Relaxed structures: Cu2InAlO4

Biaxial strain was applied to Cu2InAlO4 in the (10-10) plane. Positive strain is tensile. The atoms and the rest of the lattice relaxed, so that the only stress is the imposed one.

Cu2InAlO4 (P-3m1), -2% biaxial strain in the (10-10) plane, relaxed in PBEsol:
{"group": "C2/m", "cell": {"a": 5.43, "b": 3.007, "c": 11.28, "beta": 90.15}, "sites": [["Al", "2c", 0, 0, 0.5], ["Cu", "4i", 0.1662, 0.5, 0.738], ["In", "2a", 0, 0, 0], ["O", "4i", 0.1638, 0.5, 0.5776], ["O", "4i", 0.1715, 0.5, 0.8978]]}

Cu2InAlO4 (P-3m1), -1% biaxial strain in the (10-10) plane, relaxed in PBEsol:
{"group": "C2/m", "cell": {"a": 5.37, "b": 3.038, "c": 11.395, "beta": 90.13}, "sites": [["Al", "2c", 0, 0, 0.5], ["Cu", "4i", 0.1665, 0.5, 0.738], ["In", "2a", 0, 0, 0], ["O", "4i", 0.1655, 0.5, 0.578], ["O", "4i", 0.1688, 0.5, 0.8974]]}

Cu2InAlO4 (P-3m1), +1% biaxial strain in the (10-10) plane, relaxed in PBEsol:
{"group": "C2/m", "cell": {"a": 5.263, "b": 3.099, "c": 11.626, "beta": 90.2}, "sites": [["Al", "2c", 0, 0, 0.5], ["Cu", "4i", 0.1668, 0.5, 0.2618], ["In", "2a", 0, 0, 0], ["O", "4i", 0.1649, 0.5, 0.1031], ["O", "4i", 0.1675, 0.5, 0.4212]]}

Cu2InAlO4 (P-3m1), +2% biaxial strain in the (10-10) plane, relaxed in PBEsol:
{"group": "C2/m", "cell": {"a": 5.217, "b": 3.13, "c": 11.741, "beta": 90.41}, "sites": [["Al", "2c", 0, 0, 0.5], ["Cu", "4i", 0.1669, 0.5, 0.2616], ["In", "2a", 0, 0, 0], ["O", "4i", 0.1633, 0.5, 0.1032], ["O", "4i", 0.1683, 0.5, 0.4209]]}

Cu2InAlO4 (P-3m1), +2% biaxial strain in the (10-10) plane, other dimensions held, relaxed in PBEsol:
{"group": "C2/m", "cell": {"a": 5.314, "b": 3.13, "c": 11.741, "beta": 90.0}, "sites": [["Al", "2c", 0, 0, 0.5], ["Cu", "4i", 0.1671, 0.5, 0.2615], ["In", "2a", 0, 0, 0], ["O", "4i", 0.1645, 0.5, 0.1026], ["O", "4i", 0.1685, 0.5, 0.4211]]}
